Relaxed structures: MnAuZn2

In MnAuZn2, every Mn atom was replaced by V, Cr, Co or Re. Each began in the structure of MnAuZn2, and the atoms and the lattice relaxed within its symmetry.

MnAuZn2 (P4/mmm), spin-polarized, relaxed in PBEsol (VASP):
{"group": "P4/mmm", "cell": {"a": 2.774, "c": 7.321}, "sites": [["Au", "1b", 0, 0, 0.5], ["Mn", "1a", 0, 0, 0], ["Zn", "2h", 0.5, 0.5, 0.2314]]}

VAuZn2 (P4/mmm), held on the lattice of MnAuZn2, relaxed in PBEsol (VASP):
{"group": "P4/mmm", "cell": {"a": 2.774, "c": 7.322}, "sites": [["Au", "1b", 0, 0, 0.5], ["V", "1a", 0, 0, 0], ["Zn", "2h", 0.5, 0.5, 0.242]]}
